Crystal record: Rb4AgFeF8 (C2/m)

The starting structure is that of Rb2MnF4 (I4/mmm), with Mn replaced by equal parts of Ag and Fe in one ordered arrangement.

The geometry is from PBEsol (420 eV cutoff) under symmetry constraints. Values from the machine-learned potential SevenNet-l3i5 follow a separate relaxation.

Computing times, on virtual CPUs of a shared Intel Xeon (Granite Rapids) server
Method | k-points | One run
PBEsol | 7×7×3 | 78 s on 12 CPUs
SevenNet-l3i5 | n/a | under 1 s on 1 CPU
One run is the wall time to compute the 14-atom cell from scratch, at fixed geometry with those k-points, plus any analysis of its bands, orbitals and charges, which differs between methods.

PBEsol often misses the gap of magnetic compounds like this one. Bulk Rb4AgFeF8 was computed with parallel spins. At its relaxed geometry under PBEsol, one antiparallel start ends about 35 meV per magnetic atom lower, so the moment, gap and stability given are not the ground state's. A review of the runs doubts the spin moment per atom, as the k-mesh, or the interpolation on it, may be too coarse.

data_Rb4AgFeF8
_symmetry_space_group_name_H-M 'C2/m'
_symmetry_Int_Tables_number 12
_cell_length_a 14.477
_cell_length_b 4.233
_cell_length_c 8.798
_cell_angle_alpha 90
_cell_angle_beta 107.93
_cell_angle_gamma 90
loop_
_atom_site_label
_atom_site_fract_x
_atom_site_fract_y
_atom_site_fract_z
F1 0.143 0 0.0723
F2 0.1687 0 0.5943
F3 0.0021 0 0.7842
F4 0 0.5 0
F5 0 0.5 0.5
Fe1 0 0 0
Rb1 0.3523 0 0.1924
Rb2 0.6396 0 0.3348
Ag1 0 0 0.5

Fe has 6 F at 1.91 to 2.12 Å; Ag has 6 F at 2.12 to 2.49 Å.

At 0 K, SevenNet-l3i5 finds no imaginary vibration in a supercell of 56 atoms.

Method | Formation energy (eV/atom) | Spin moment per atom (μB) | Volume per atom (Å³) | Bulk modulus (GPa)
PBEsol | −2.318 | 0.32 | 18.32 | n/a
SevenNet-l3i5 | n/a | n/a | 19.80 | 27

It has no band gap in PBEsol.